Relaxed structures: C6H2Cl4

In C6H2Cl4, every Cl atom was replaced by Br or I. Each began in the structure of C6H2Cl4, and the atoms and the lattice relaxed within its symmetry.

C6H2Br4 (P21/c), relaxed in rVV10:
{"group": "P2_1/c", "cell": {"a": 3.889, "b": 10.289, "c": 10.521, "beta": 101.01}, "sites": [["Br", "4e", 0.1243, 0.0925, 0.7044], ["Br", "4e", 0.3926, 0.6939, 0.0826], ["C", "4e", 0.3061, 0.5872, 0.4125], ["C", "4e", 0.3456, 0.0416, 0.8757], ["C", "4e", 0.4607, 0.6291, 0.5367], ["H", "4e", 0.1547, 0.6548, 0.3443]]}

C6H2Br4 (P21/c), held on the lattice of C6H2Cl4, relaxed in rVV10:
{"group": "P2_1/c", "cell": {"a": 4.764, "b": 10.843, "c": 7.507, "beta": 106.34}, "sites": [["Br", "4e", 0.1218, 0.5725, 0.8087], ["Br", "4e", 0.3191, 0.2081, 0.4222], ["C", "4e", 0.2393, 0.03, 0.8679], ["C", "4e", 0.3207, 0.5932, 0.3983], ["C", "4e", 0.419, 0.1225, 0.9689], ["H", "4e", 0.1816, 0.6661, 0.3217]]}
